Relaxed structures: SnSi5C4Ge2

In SnSi5C4Ge2, every Si atom was replaced by V or Pb. Each began in the structure of SnSi5C4Ge2, and the atoms and the lattice relaxed within its symmetry.

SnSi5C4Ge2 (P3m1), relaxed in PBEsol (GPAW):
{"group": "P3m1", "cell": {"a": 3.348, "c": 17.597}, "sites": [["C", "1a", 0, 0, 0.5403], ["C", "1b", "1/3", "2/3", 0.4002], ["C", "1b", "1/3", "2/3", 0.8505], ["C", "1c", "2/3", "1/3", 0.7126], ["Ge", "1a", 0, 0, 0.2324], ["Ge", "1c", "2/3", "1/3", 0.0286], ["Si", "1a", 0, 0, 0.3694], ["Si", "1b", "1/3", "2/3", 0.5091], ["Si", "1b", "1/3", "2/3", 0.9584], ["Si", "1c", "2/3", "1/3", 0.1614], ["Si", "1c", "2/3", "1/3", 0.8179], ["Sn", "1a", 0, 0, 0.6653]]}
